Computed properties of Li2SnGeS4 (I-42m)

Li2SnGeS4 was modelled from Li2PbGeS4 (I-42m) by replacing Pb by Sn.

We optimised the atoms and lattice with plane-wave HSE06 in VASP, keeping the symmetry. For comparison we relaxed it with r2SCAN (VASP) and the machine-learned potential PET-MAD-S 1.6.

Computing times, on virtual CPUs of a shared Intel Xeon server
Method | k-points | One run
HSE06 (VASP) | 4×4×4 | not given
r2SCAN (VASP) | 5×5×5 | not given
rSCAN (GPAW) | 5×5×5 | 2.7 min on 2 CPUs
OFR2 (VASP) | 5×5×5 | not given
DD-r2SCANH (VASP) | 3×3×3 | not given
PET-MAD-S 1.6 | n/a | under 1 s on 1 CPU
One run is the wall time to compute the 8-atom cell from scratch, at fixed geometry with those k-points, plus any analysis of its bands, orbitals and charges, which differs between methods. One run of DD-r2SCANH (VASP) leaves out the run for its permittivity. Semilocal runs correct the energies, forces and stresses of HSE06 (VASP) for a coarse k-mesh, and a single run's time leaves them out.

A machine-learned potential finds that this structure, once disturbed, distorts and gains at least 14 meV per atom. The formation energy's elemental references include the S8 molecule.

The crystal is tetragonal (I-42m). Its primitive cell in fractional coordinates:
a, b, c = 5.992, 5.992, 5.992 Å; α, β, γ = 114.41°, 114.41°, 99.99°
Li 0.75 0.25 0.5
Li 0.25 0.75 0.5
S 0.5346 0.5346 0.3959
S 0.4654 0.8612 0
S 0.1388 0.1388 0.6041
S 0.8612 0.4654 0
Ge 0.5 0.5 0
Sn 0 0 0

Property | Method and value
Band gap (eV) | HSE06 gives 2.43, r2SCAN gives 2.06
Formation energy (eV/atom) | HSE06 gives −0.810, r2SCAN gives −0.876, PET-MAD-S 1.6 gives −0.889
Volume per atom (Å³) | HSE06 gives 20.28, r2SCAN gives 20.38, PET-MAD-S 1.6 gives 20.39
Harmonic-mean electron mass (m_e) | r2SCAN gives 0.326
Harmonic-mean hole mass (m_e) | r2SCAN gives 0.73

In HSE06 the gap is indirect; the valence edge is mainly S p and Sn s. PBEsol in the program Quantum ESPRESSO disagrees on the harmonic-mean hole mass, giving 1.16 m_e. OFR2 in the program VASP disagrees on the harmonic-mean hole mass, giving 1.04 m_e.

At 0 K, PBEsol in the program Quantum ESPRESSO finds it unstable, with imaginary vibration at the zone centre (down to 65i cm⁻¹).